Relaxed structures: Hf2P2S

Films of Hf2P2S with (11-20) faces were cut to different thicknesses. Each has the bulk's composition, and bare surfaces. Indices refer to the conventional cell of the ordered crystal (P-3m1). The in-plane lattice was held at the bulk's, and all atoms relaxed.

The (11-20) surface of Hf2P2S (P-3m1), 3.8 Å film, relaxed in PBEsol (VASP):
10
Lattice="7.2349 0 0 0 6.4911 0 0 0 14.8768" pbc="T T F"
P 2.972 1.002 5.912
P 4.263 5.49 5.912
S 0 3.246 6.762
Hf 5.323 1.33 6.949
Hf 1.912 5.161 6.949
Hf 1.912 1.915 7.928
Hf 5.323 4.576 7.928
S 0 0 8.114
P 4.263 2.244 8.965
P 2.972 4.247 8.965

The (11-20) surface of Hf2P2S (P-3m1), 5.6 Å film, relaxed in PBEsol (VASP):
15
Lattice="7.2349 0 0 0 6.4911 0 0 0 16.7536" pbc="T T F"
P 3.005 0.943 6.266
P 4.23 5.548 6.266
S 0 3.246 6.549
Hf 5.684 1.14 6.806
Hf 1.55 5.351 6.806
S 0 0 8.377
Hf 1.57 2.066 8.377
P 4.218 2.27 8.377
P 3.017 4.221 8.377
Hf 5.665 4.425 8.377
Hf 5.684 1.14 9.947
Hf 1.55 5.351 9.947
S 0 3.246 10.205
P 3.005 0.943 10.488
P 4.23 5.548 10.488

The (11-20) surface of Hf2P2S (P-3m1), 7.5 Å film, relaxed in PBEsol (VASP):
20
Lattice="7.2349 0 0 0 6.4911 0 0 0 18.6305" pbc="T T F"
P 2.934 0.902 6.277
P 4.301 5.589 6.277
S 0 3.246 6.525
Hf 5.688 1.157 6.906
Hf 1.547 5.334 6.906
Hf 1.579 2.081 8.36
P 4.215 2.256 8.434
P 3.02 4.235 8.434
Hf 5.656 4.41 8.36
S 0 0 8.487
S 0 3.246 10.144
P 3.02 0.99 10.196
P 4.215 5.501 10.196
Hf 5.656 1.164 10.271
Hf 1.579 5.327 10.271
Hf 1.547 2.088 11.724
Hf 5.688 4.403 11.724
S 0 0 12.106
P 4.301 2.344 12.354
P 2.934 4.147 12.354
